Relaxed structures: Co2HfSi2

In Co2HfSi2, every Hf atom was replaced by Ti, Nb or Ta. Each began in the structure of Co2HfSi2, and the atoms and the lattice relaxed within its symmetry.

Co2HfSi2 (I4/mmm), relaxed in AM05 (VASP):
{"group": "I4/mmm", "cell": {"a": 3.682, "c": 9.517}, "sites": [["Co", "4d", 0, 0.5, 0.25], ["Hf", "2a", 0, 0, 0], ["Si", "4e", 0, 0, 0.3787]]}

Co2HfSi2 (I4/mmm), relaxed in OFR2 (VASP):
{"group": "I4/mmm", "cell": {"a": 3.685, "c": 9.528}, "sites": [["Co", "4d", 0, 0.5, 0.25], ["Hf", "2a", 0, 0, 0], ["Si", "4e", 0, 0, 0.3787]]}

Co2HfSi2 (I4/mmm), relaxed in HISS+SOC (our DFT code):
{"group": "I4/mmm", "cell": {"a": 3.687, "c": 9.395}, "sites": [["Co", "4d", 0, 0.5, 0.25], ["Hf", "2a", 0, 0, 0], ["Si", "4e", 0, 0, 0.3758]]}

Co2TiSi2 (I4/mmm), relaxed in AM05 (VASP):
{"group": "I4/mmm", "cell": {"a": 3.605, "c": 9.55}, "sites": [["Co", "4d", 0, 0.5, 0.25], ["Si", "4e", 0, 0, 0.3809], ["Ti", "2a", 0, 0, 0]]}

Co2TiSi2 (I4/mmm), relaxed in r2SCAN+SOC (our DFT code):
{"group": "I4/mmm", "cell": {"a": 3.627, "c": 9.55}, "sites": [["Co", "4d", 0, 0.5, 0.25], ["Si", "4e", 0, 0, 0.3803], ["Ti", "2a", 0, 0, 0]]}

Co2TiSi2 (I4/mmm), relaxed in HISS+SOC (our DFT code):
{"group": "I4/mmm", "cell": {"a": 3.606, "c": 9.349}, "sites": [["Co", "4d", 0, 0.5, 0.25], ["Si", "4e", 0, 0, 0.3778], ["Ti", "2a", 0, 0, 0]]}

Co2NbSi2 (I4/mmm), relaxed in AM05 (VASP):
{"group": "I4/mmm", "cell": {"a": 3.585, "c": 9.691}, "sites": [["Co", "4d", 0, 0.5, 0.25], ["Nb", "2a", 0, 0, 0], ["Si", "4e", 0, 0, 0.381]]}

Co2NbSi2 (I4/mmm), relaxed in r2SCAN+SOC (our DFT code):
{"group": "I4/mmm", "cell": {"a": 3.599, "c": 9.703}, "sites": [["Co", "4d", 0, 0.5, 0.25], ["Nb", "2a", 0, 0, 0], ["Si", "4e", 0, 0, 0.3807]]}

Co2NbSi2 (I4/mmm), relaxed in HSE06 (our DFT code):
{"group": "I4/mmm", "cell": {"a": 3.588, "c": 9.62}, "sites": [["Co", "4d", 0, 0.5, 0.25], ["Nb", "2a", 0, 0, 0], ["Si", "4e", 0, 0, 0.3793]]}

Co2NbSi2 (I4/mmm), relaxed in HISS+SOC (our DFT code):
{"group": "I4/mmm", "cell": {"a": 3.577, "c": 9.523}, "sites": [["Co", "4d", 0, 0.5, 0.25], ["Nb", "2a", 0, 0, 0], ["Si", "4e", 0, 0, 0.3784]]}

Co2TaSi2 (I4/mmm), relaxed in AM05 (VASP):
{"group": "I4/mmm", "cell": {"a": 3.577, "c": 9.641}, "sites": [["Co", "4d", 0, 0.5, 0.25], ["Si", "4e", 0, 0, 0.3817], ["Ta", "2a", 0, 0, 0]]}

Co2TaSi2 (I4/mmm), relaxed in OFR2 (VASP):
{"group": "I4/mmm", "cell": {"a": 3.58, "c": 9.656}, "sites": [["Co", "4d", 0, 0.5, 0.25], ["Si", "4e", 0, 0, 0.3817], ["Ta", "2a", 0, 0, 0]]}

Co2TaSi2 (I4/mmm), relaxed in r2SCAN+SOC (our DFT code):
{"group": "I4/mmm", "cell": {"a": 3.589, "c": 9.662}, "sites": [["Co", "4d", 0, 0.5, 0.25], ["Si", "4e", 0, 0, 0.3814], ["Ta", "2a", 0, 0, 0]]}

Co2TaSi2 (I4/mmm), relaxed in HSE06 (our DFT code):
{"group": "I4/mmm", "cell": {"a": 3.583, "c": 9.589}, "sites": [["Co", "4d", 0, 0.5, 0.25], ["Si", "4e", 0, 0, 0.3799], ["Ta", "2a", 0, 0, 0]]}

Co2TaSi2 (I4/mmm), relaxed in HISS+SOC (our DFT code):
{"group": "I4/mmm", "cell": {"a": 3.572, "c": 9.492}, "sites": [["Co", "4d", 0, 0.5, 0.25], ["Si", "4e", 0, 0, 0.379], ["Ta", "2a", 0, 0, 0]]}

Co2TiSi2 (I4/mmm), held on the lattice of Co2HfSi2, relaxed in AM05 (VASP):
{"group": "I4/mmm", "cell": {"a": 3.682, "c": 9.517}, "sites": [["Co", "4d", 0, 0.5, 0.25], ["Si", "4e", 0, 0, 0.3794], ["Ti", "2a", 0, 0, 0]]}

Co2TiSi2 (I4/mmm), held on the lattice of Co2HfSi2, relaxed in r2SCAN+SOC (our DFT code):
{"group": "I4/mmm", "cell": {"a": 3.699, "c": 9.547}, "sites": [["Co", "4d", 0, 0.5, 0.25], ["Si", "4e", 0, 0, 0.3789], ["Ti", "2a", 0, 0, 0]]}

Co2TiSi2 (I4/mmm), held on the lattice of Co2HfSi2, relaxed in HSE06 (our DFT code):
{"group": "I4/mmm", "cell": {"a": 3.696, "c": 9.493}, "sites": [["Co", "4d", 0, 0.5, 0.25], ["Si", "4e", 0, 0, 0.3774], ["Ti", "2a", 0, 0, 0]]}

Co2TiSi2 (I4/mmm), held on the lattice of Co2HfSi2, relaxed in HISS+SOC (our DFT code):
{"group": "I4/mmm", "cell": {"a": 3.688, "c": 9.394}, "sites": [["Co", "4d", 0, 0.5, 0.25], ["Si", "4e", 0, 0, 0.3763], ["Ti", "2a", 0, 0, 0]]}

Co2TiSi2 (I4/mmm), held on the lattice of Co2HfSi2, relaxed in LDA (SIESTA):
{"group": "I4/mmm", "cell": {"a": 3.66, "c": 9.438}, "sites": [["Co", "4d", 0, 0.5, 0.25], ["Si", "4e", 0, 0, 0.3794], ["Ti", "2a", 0, 0, 0]]}
